Computed properties of CuYTe2 (R3m)

This crystal was modelled from AgInTe2 (R3m) by replacing In by Y, then replacing Ag by Cu.

We optimised the atoms and lattice with plane-wave r2SCAN+D3(BJ), keeping the symmetry. We then ran the hybrid B3LYP on the result. For comparison we relaxed it with the hybrid HSE06+D3(BJ) and rVV10.

Computing times, on virtual CPUs of a shared AMD EPYC server
Method | k-points | One run
r2SCAN+D3(BJ) | 9×9×9 | 79 s on 1 CPU
rVV10 | 9×9×9 | 57 s on 1 CPU
B3LYP | 5×5×5 | 40 s on 2 CPUs
HSE06+D3(BJ) | 9×9×9 | 85 s on 8 CPUs
One run is the wall time to compute the 4-atom cell from scratch, at fixed geometry with those k-points, plus any analysis of its bands, orbitals and charges, which differs between methods.

A machine-learned potential finds that this structure, once disturbed, distorts and gains at least 268 meV per atom. Spin-orbit coupling is left out of the properties listed below, though the crystal holds Te. HSE06+D3(BJ): In tests on layered crystals, this functional made a layer's own lattice about 1% too small, and put the layers about 3% too close. B3LYP is a global hybrid with parameters that were fitted to molecules.

Trigonal, R3m (No. 160, hexagonal axes), with a = 4.423 Å, c = 22.800 Å
Cu 3a (0, 0, 0.0241)
Y 3a (0, 0, 0.4713)
Te 3a (0, 0, 0.3448), 3a (0, 0, 0.8693)

Y has 4 Te at 2.88 to 2.95 Å; Cu has 3 Te at 2.57 Å.

Property | r2SCAN+D3(BJ) | HSE06+D3(BJ) | rVV10 | B3LYP
Band gap (eV) | 0.38 | 0.91 | 0.22 | 1.32
Formation energy (eV/atom) | −0.761 | −0.759 | −0.625 | n/a
Volume per atom (Å³) | 32.19 | 30.73 | 33.10 | n/a
Harmonic-mean electron mass (m_e) | n/a | 0.751 | n/a | n/a
Harmonic-mean hole mass (m_e) | 0.35 | 0.37 | n/a | n/a
Highest TO phonon at Γ (cm⁻¹) | 229 | 237 | 216 | n/a

In r2SCAN+D3(BJ) the gap is indirect; the valence edge is mainly Te p and Cu d.

At 0 K, r2SCAN+D3(BJ) finds a vibration that is very soft or unstable, though HSE06+D3(BJ) finds no imaginary vibration at the zone centre.